Crystal record: Y3AgAu2Cu3In3 (Imm2)

This crystal was modelled from YAgCuIn (F-43m) by replacing 66.7% of the Ag by Au in an ordered pattern.

We optimised the atoms and lattice with plane-wave r2SCAN, keeping the symmetry. For comparison we relaxed it with the hybrid HSE06, PBEsol and the machine-learned potential PET-MAD-S 1.6.

Computing times, on virtual CPUs of a shared AMD EPYC server
Method | k-points | One run
r2SCAN | 7×7×7 | 4.4 min on 1 CPU
PBEsol | 7×7×7 | 2.6 min on 1 CPU
HSE06 | 7×7×7 | 74 s on 16 CPUs
HSE12s | 7×7×7 | 79 s on 16 CPUs
PET-MAD-S 1.6 | n/a | under 1 s on 1 CPU
One run is the wall time to compute the 12-atom cell from scratch, at fixed geometry with those k-points, plus any analysis of its bands, orbitals and charges, which differs between methods.

HSE06 tends to make a metal's bands too wide and its moments too large, so a GGA is often nearer to measurement. The density of states is a broadened average over interpolated bands, and can be 20% or more from the value at the Fermi level itself.

Orthorhombic, Imm2 (No. 44), with a = 4.802 Å, b = 14.428 Å, c = 6.790 Å
Cu 4d (0, 0.1603, 0.747), 2b (1/2, 0, 0.258)
Y 4d (0, 0.3305, 0.997), 2a (0, 0, 0.007)
Au 4d (0, 0.1674, 0.252)
Ag 2b (0, 1/2, 0.246)
In 4d (0, 0.3351, 0.498), 2a (0, 0, 0.502)

Property | Method and value
Formation energy (eV/atom) | r2SCAN gives −0.499, HSE06 gives −0.535, PBEsol gives −0.476, PET-MAD-S 1.6 gives −0.494
Volume per atom (Å³) | r2SCAN gives 19.60, HSE06 gives 19.83, PBEsol gives 19.06, PET-MAD-S 1.6 gives 19.73
Bulk modulus (GPa) | PBEsol gives 99, PET-MAD-S 1.6 gives 78
Density of states within 0.4 eV of E_F (states/eV per atom) | r2SCAN gives 0.36, HSE06 gives 0.29, PBEsol gives 0.38
Shear modulus (GPa) | PBEsol gives 29, PET-MAD-S 1.6 gives 23
Debye temperature from elasticity (K) | PBEsol gives 220, PET-MAD-S 1.6 gives 197

It has no band gap in r2SCAN. It has none in HSE06 or HSE12s either.

At 0 K, r2SCAN finds no imaginary vibration at the zone centre.